Hf3TiC4 (I4/mmm)

Hf3TiC4 was derived from Hf3TaC4 (I4/mmm; itself made from HfC by substitution) by replacing Ta by Ti.

Method
Structure relaxed by r2SCAN in a DFT program. Relaxed separately: PBEsol.

Computing times, on virtual CPUs of a shared AMD EPYC server
Method | k-points | One run
r2SCAN | 11×11×11 | 77 s on 1 CPU
PBEsol | 11×11×11 | 57 s on 1 CPU
r2SCAN+SOC | 11×11×11 | 84 s on 2 CPUs
HSE06 | 9×9×9 | 34 s on 12 CPUs
PBEsol+DMFT (w2dynamics) | 10×10×10 | not given
One run is the wall time to compute the 8-atom cell from scratch, at fixed geometry with those k-points, plus any analysis of its bands, orbitals and charges, which differs between methods. DMFT's k-points and times are for primitive cells, which can have fewer atoms, and one run covers its bands and all the iterations of its loop.

The formation energy's elemental references include diamond-cubic C. The resistivity is only the part that phonons cause in a perfect, ordered crystal, by the Boltzmann equation with harmonic phonons and no thermal expansion. In tests, half of 74 compounds measured 1.1 to 2 times r2SCAN's value, or 1.2 to 2.1 times PBEsol's, in part from their defects. A quarter measured more, carbides often several times as much, and a few about a third less than was computed. Spin-orbit coupling is left out, and can matter with Hf: in tests with Ta, W, Re, Ir and Pt, leaving it out put the resistivity 4 to 36% low. The mean over directions is the inverse of the mean conductivity, and is near a polycrystal's value.

Properties
Method | Formation energy (eV/atom) | Volume per atom (Å³) | Resistivity from phonons at 300 K (mean over directions), in μΩ cm | Bulk modulus (GPa)
r2SCAN | −1.074 | 11.96 | 17.9 | n/a
PBEsol | −0.944 | 11.70 | 16.9 | 250

It has no band gap in r2SCAN, and the states at the Fermi level are mainly C p and Hf d. It has none in HSE06 either. Dynamical mean-field theory (PBEsol+DMFT in w2dynamics; U = 3.7 eV and J = 0.57 eV on Ti d) describes the paramagnet at 600 K. Such results depend on U and J. The paramagnet is a Fermi liquid. It has a mass enhancement of 1.0 and no large unscreened d moment.

Stability
At 0 K, r2SCAN finds no imaginary vibration in a supercell of 512 atoms.

Structure
The crystal is tetragonal (I4/mmm). Its primitive cell in JSON:
{"lattice_angstrom": [[-2.2886, 2.2886, 4.5665], [2.2886, -2.2886, 4.5665], [2.2886, 2.2886, -4.5665]], "species": ["C", "C", "C", "C", "Hf", "Hf", "Hf", "Ti"], "fractional": [[0.5, 0.0, 0.5], [0.0, 0.5, 0.5], [0.7462, 0.7462, 0.0], [0.2538, 0.2538, 0.0], [0.75, 0.25, 0.5], [0.25, 0.75, 0.5], [0.0, 0.0, 0.0], [0.5, 0.5, 0.0]]}